Relaxed structures: CdCuSe2

The amount of Cl in CdCuSe2 was varied, by putting it in place of one Se atom (next to 1 Cd and 3 Cu) in cells of 28, 16 and 8 atoms. In each cell the atoms and the lattice relaxed.

CdCuSe2 (R3m), relaxed in PBEsol (VASP):
{"group": "R3m", "cell": {"a": 4.019, "c": 20.217}, "sites": [["Cd", "3a", 0, 0, 0.5052], ["Cu", "3a", 0, 0, 0.9969], ["Se", "3a", 0, 0, 0.1142], ["Se", "3a", 0, 0, 0.6337]]}

Cl substituting for Se (next to 1 Cd and 3 Cu) in CdCuSe2 (R3m), 7.14% Cl, relaxed in PBEsol (VASP):
28
Lattice="-2.0937 5.8705 -6.6963 -6.1102 1.2032 6.6699 4.0631 4.6458 6.6897" pbc="T T T"
Se -4.15 7.07 -2.359
Se -2.007 3.509 -2.316
Se -0.052 7.04 -2.297
Cu -4.093 7.018 0.018
Cu -8.087 7.089 0.049
Cu -2.058 3.535 0.056
Cu 0.001 6.913 0.066
Se -0.046 2.332 0.639
Se -6.11 5.888 0.623
Se -2.069 5.866 0.62
Cl 0.221 9.194 0.801
Cd 0.011 2.292 3.238
Cd -2.002 5.789 3.219
Cd 2.043 5.84 3.234
Cd -6.096 5.921 3.226
Cd -4.105 9.369 3.231
Cd -4.132 2.352 3.264
Cd -0.01 9.324 3.361
Se -4.09 4.712 4.343
Se -2.102 8.16 4.32
Se 0.019 4.647 4.369
Cu -0.586 4.999 6.583
Cu -4.148 4.677 6.729
Cu -2.108 8.225 6.703
Se -2.176 3.472 7.331
Se -4.088 6.997 7.308
Se -0.076 7.134 7.346
Se -2.08 5.826 11.074

Cl substituting for Se (next to 1 Cd and 3 Cu) in CdCuSe2 (R3m), 12.5% Cl, relaxed in PBEsol (VASP):
{"group": "R3m", "cell": {"a": 8.103, "c": 20.14}, "sites": [["Cd", "3a", 0, 0, 0.0013], ["Cd", "9b", 0.0017, 0.5008, 0.9946], ["Cl", "3a", 0, 0, 0.8708], ["Cu", "3a", 0, 0, 0.5023], ["Cu", "9b", 0.1756, 0.3512, 0.8349], ["Se", "3a", 0, 0, 0.3853], ["Se", "9b", 0.0056, 0.5028, 0.3846], ["Se", "9b", 0.1674, 0.3348, 0.1993]]}

Cl substituting for Se (next to 1 Cd and 3 Cu) in CdCuSe2 (R3m), 25% Cl, relaxed in PBEsol (VASP):
8
Lattice="-1.9914 3.6249 0.0391 1.9914 3.6249 0.0391 -1.9914 1.0581 -13.5506" pbc="T T T"
Cl -1.969 3.711 -12.694
Cd -1.969 3.719 -10.082
Se -1.969 6.064 -9.064
Cu 0.022 2.377 -6.672
Se 0.022 4.752 -6.089
Cd 0.022 4.78 -3.495
Se -1.969 3.487 -2.382
Cu 0.022 6.678 -0.106
